Orthorhombic La2Cu3Ga from first principles

The starting structure is a calculated one from the Alexandria database (agm003412582).

The geometry is from r2SCAN (our DFT code, 500 eV cutoff) under symmetry constraints. Single-point runs followed with vdW-DF2 (VASP). Values from PBEsol (our DFT code) and the hybrid HSE06 (our DFT code) follow a separate relaxation.

Computing times, on virtual CPUs of a shared AMD EPYC server
Method | k-points | One run
r2SCAN (our DFT code) | 6×6×6 | 80 s on 2 CPUs
r2SCAN (VASP) | 6×6×6 | not given
PBEsol (our DFT code) | 6×6×6 | 86 s on 1 CPU
vdW-DF2 (VASP) | 6×6×6 | not given
r2SCAN+D3(BJ)-ATM (our DFT code) | 6×6×6 | 92 s on 1 CPU
HSE06 (our DFT code) | 6×6×6 | 1.7 min on 12 CPUs
One run is the wall time to compute the 12-atom cell from scratch, at fixed geometry with those k-points, plus any analysis of its bands, orbitals and charges, which differs between methods.

HSE06 tends to make a metal's bands too wide and its moments too large, so a GGA is often nearer to measurement. vdW-DF2 is the second nonlocal van der Waals functional, made for molecules. The density of states is a broadened average over interpolated bands, and can be 20% or more from the value at the Fermi level itself.

{"space_group": "Fmmm (No. 69)", "abc_angstrom": [7.968, 8.632, 15.092], "angles": [90, 90, 90], "sites": [["Cu", "8i", 0, 0, 0.1676], ["Cu", "16m", 0, 0.2519, 0.0826], ["Ga", "8i", 0, 0, 0.3352], ["La", "8f", 0.25, 0.25, 0.25], ["La", "8g", 0.2381, 0, 0]]}

Formation energy (eV/atom): r2SCAN gives −0.316, PBEsol gives −0.274, HSE06 gives −0.323
Density of states within 0.4 eV of E_F (states/eV per atom): r2SCAN gives 0.79, PBEsol gives 0.83, HSE06 gives 0.68, vdW-DF2 gives 0.87

The machine-learned potential PET-OMAD-S has no result, as it relaxes the crystal to another structure.

At 0 K, PBEsol finds it unstable, with imaginary vibration at the zone centre (down to 50i cm⁻¹).